Relaxed structures: CaNi2Si2

Films of CaNi2Si2 with (100) faces were cut to different thicknesses. Each has the bulk's composition, and bare surfaces. The in-plane lattice was held at the bulk's, and all atoms relaxed.

The (100) surface of CaNi2Si2 (I4/mmm), 4.0 Å film, relaxed in PBE (VASP):
10
Lattice="9.6612 0 0 0 4.0016 0 0 0 15.0008" pbc="T T F"
Si 1.24 2.001 6.367
Si 8.421 2.001 6.367
Ca 4.831 2.001 6.536
Ni 2.24 0 6.777
Ni 7.421 0 6.777
Ni 2.591 2.001 8.223
Ni 7.07 2.001 8.223
Ca 0 0 8.465
Si 3.591 0 8.634
Si 6.07 0 8.634

The (100) surface of CaNi2Si2 (I4/mmm), 6.0 Å film, relaxed in PBE (VASP):
15
Lattice="9.6612 0 0 0 4.0016 0 0 0 17.0016" pbc="T T F"
Si 1.301 2.001 6.437
Ca 4.831 2.001 6.43
Si 8.36 2.001 6.437
Ni 2.28 0 6.756
Ni 7.381 0 6.756
Ca 0 0 8.501
Si 3.649 0 8.501
Si 6.012 0 8.501
Ni 2.452 2.001 8.501
Ni 7.209 2.001 8.501
Ni 2.28 0 10.246
Ni 7.381 0 10.246
Si 1.301 2.001 10.565
Ca 4.831 2.001 10.572
Si 8.36 2.001 10.565

The (100) surface of CaNi2Si2 (I4/mmm), 8.0 Å film, relaxed in PBE (VASP):
20
Lattice="9.6612 0 0 0 4.0016 0 0 0 19.0024" pbc="T T F"
Si 1.319 2.001 6.399
Si 8.342 2.001 6.399
Ca 4.831 2.001 6.475
Ni 2.312 0 6.737
Ni 7.349 0 6.737
Ca 0 0 8.407
Ni 2.435 2.001 8.48
Ni 7.226 2.001 8.48
Si 3.611 0 8.564
Si 6.05 0 8.564
Si 1.22 2.001 10.439
Si 8.441 2.001 10.439
Ni 2.395 0 10.522
Ni 7.266 0 10.522
Ca 4.831 2.001 10.595
Ni 2.518 2.001 12.265
Ni 7.143 2.001 12.265
Ca 0 0 12.527
Si 3.512 0 12.603
Si 6.15 0 12.603
